Relaxed structures: CoCO3

In CoCO3, one Co atom in 8 was replaced by Fe, Ni or Cu. All runs used one cell of 40 atoms, in which the atoms and the lattice relaxed.

Fe substituting for Co in CoCO3 (R-3c), 1 in 8, spin-polarized, relaxed in PBE (VASP):
{"group": "R-3", "cell": {"a": 9.385, "c": 15.048}, "sites": [["C", "6c", 0, 0, 0.2498], ["C", "18f", 0.0005, 0.5006, 0.7498], ["Co", "3a", 0, 0, 0], ["Co", "9d", 0, 0.5, 0.5], ["Co", "9e", 0, 0.5, 0], ["Fe", "3b", 0, 0, 0.5], ["O", "18f", 0, 0.6387, 0.75], ["O", "18f", 0.0003, 0.8616, 0.2499], ["O", "18f", 0.0283, 0.1951, 0.083], ["O", "18f", 0.0288, 0.8342, 0.5837]]}

Ni substituting for Co in CoCO3 (R-3c), 1 in 8, spin-polarized, relaxed in PBE (VASP):
{"group": "R-3", "cell": {"a": 9.362, "c": 15.002}, "sites": [["C", "6c", 0, 0, 0.2502], ["C", "18f", 0.001, 0.5002, 0.2497], ["Co", "3a", 0, 0, 0], ["Co", "9d", 0, 0.5, 0.5], ["Co", "9e", 0, 0.5, 0], ["Ni", "3b", 0, 0, 0.5], ["O", "18f", 0.0001, 0.8613, 0.2501], ["O", "18f", 0.0004, 0.3611, 0.2497], ["O", "18f", 0.028, 0.8345, 0.5827], ["O", "18f", 0.0284, 0.1957, 0.0832]]}

Cu substituting for Co in CoCO3 (R-3c), 1 in 8, spin-polarized, relaxed in PBE (VASP):
{"group": "R-3", "cell": {"a": 9.371, "c": 15.046}, "sites": [["C", "6c", 0, 0, 0.2497], ["C", "18f", 0.0008, 0.4989, 0.749], ["Co", "3a", 0, 0, 0], ["Co", "9d", 0, 0.5, 0.5], ["Co", "9e", 0, 0.5, 0], ["Cu", "3b", 0, 0, 0.5], ["O", "18f", 0.0002, 0.8615, 0.2496], ["O", "18f", 0.0004, 0.3629, 0.2496], ["O", "18f", 0.0265, 0.1925, 0.0834], ["O", "18f", 0.027, 0.8299, 0.5868]]}
